Computed properties of Cd4Hg2S3Te3 (Cm)

The starting structure is that of CdS (P6_3mc), with 1/3 of the Cd replaced by Hg and 1/2 of the S replaced by Te in one ordered arrangement.

Method
Structure relaxed by r2SCAN in our DFT code. Also run on that structure: the hybrid HSE06 (VASP). Relaxed separately: PBEsol (our DFT code).

Computing times, on virtual CPUs of a shared AMD EPYC server
Method | k-points | One run
r2SCAN (our DFT code) | 6×4×6 | 2.2 min on 2 CPUs
PBEsol (our DFT code) | 6×4×6 | 2.9 min on 1 CPU
SCAN (VASP) | 6×4×6 | not given
HSE06 (VASP) | 3×2×3 | not given
HISS (our DFT code) | 4×3×4 | 91 s on 4 CPUs
One run is the wall time to compute the 12-atom cell from scratch, at fixed geometry with those k-points, plus any analysis of its bands, orbitals and charges, which differs between methods. Semilocal runs correct the energies, forces and stresses of HISS (our DFT code) for a coarse k-mesh, and a single run's time leaves them out.

Spin-orbit coupling is left out of the properties listed below, though the crystal holds Hg and Te. The formation energy's elemental references include the S8 molecule.

Properties
Band gap (eV): r2SCAN gives 0.18, HSE06 gives 0.63, PBEsol gives 0.00
Formation energy (eV/atom): r2SCAN gives −0.481, PBEsol gives −0.350
Volume per atom (Å³): r2SCAN gives 30.20, PBEsol gives 29.30
Bulk modulus (GPa): PBEsol gives 48
Shear modulus (GPa): PBEsol gives 14

The r2SCAN gap is so narrow that the bands may be crossed or inverted. The hybrid HISS in our DFT code disagrees on the band gap, giving 0.94 eV.

Stability
At 0 K, r2SCAN finds no imaginary vibration at the zone centre.

Structure
The crystal is monoclinic (Cm). Its primitive cell in POSCAR format:
Cd4Hg2S3Te3
1.0
0 4.4096 0
0.0009 0 7.2102
11.397 -2.2048 0.0014
S Cd Te Hg
3 4 3 2
Direct
0.4438 0.1145 0.8876
0.8952 0.6167 0.7904
0.1048 0.1228 0.2096
0.7892 0.5219 0.5783
0.2124 0.0208 0.4248
0.1104 0.4746 0.2208
0.5525 0.0252 0.105
0.781 0.1315 0.5619
0.2228 0.6323 0.4455
0.5528 0.6293 0.1055
0.4399 0.4729 0.8798
0.8953 0.9757 0.7906